Ta5Nb3Si6 (Amm2)

This crystal was built from Nb4Sn3 (I4/mmm) by replacing Sn by Si, then replacing 62.5% of the Nb by Ta in an ordered pattern.

We optimised the atoms and lattice with plane-wave r2SCAN in VASP, keeping the symmetry. For comparison we relaxed it with PBEsol (VASP) and the machine-learned potential SevenNet-l3i5.

Computing times, on virtual CPUs of a shared Intel Xeon server
Method | k-points | One run
r2SCAN (VASP) | 7×7×7 | not given
r2SCAN (GPAW) | 7×7×7 | 10 min on 8 CPUs
PBEsol (VASP) | 7×7×7 | not given
mBEEF (VASP) | 7×7×7 | not given
SevenNet-l3i5 | n/a | under 1 s on 1 CPU
One run is the wall time to compute the 14-atom cell from scratch, at fixed geometry with those k-points, plus any analysis of its bands, orbitals and charges, which differs between methods.

The density of states is a broadened average over interpolated bands, and can be 20% or more from the value at the Fermi level itself.

The crystal is orthorhombic (Amm2). Its primitive cell in fractional coordinates:
a, b, c = 4.79, 4.79, 10.026 Å; α, β, γ = 103.82°, 90°, 90°
Nb 0 0.1488 0.2977
Nb 0 0.4295 0.859
Nb 0.5 0.9295 0.859
Ta 0.5 0.6487 0.2975
Ta 0.5 0.3511 0.7022
Ta 0 0.8511 0.7021
Ta 0.5 0.0708 0.1416
Ta 0 0.5708 0.1416
Si 0 0.9998 0.9996
Si 0.5 0.5001 0.0003
Si 0 0.2867 0.5734
Si 0.5 0.7865 0.573
Si 0.5 0.2133 0.4266
Si 0 0.7133 0.4265

Property | r2SCAN | PBEsol | SevenNet-l3i5
Formation energy (eV/atom) | −0.337 | −0.403 | −0.369
Volume per atom (Å³) | 15.95 | 15.68 | 16.04
Bulk modulus (GPa) | n/a | n/a | 183
Density of states within 0.4 eV of E_F (states/eV per atom) | 0.50 | 0.52 | n/a

It has no band gap in r2SCAN, and the states at the Fermi level are mainly Ta d and Nb d.

At 0 K, SevenNet-l3i5 finds no imaginary vibration in a supercell of 56 atoms.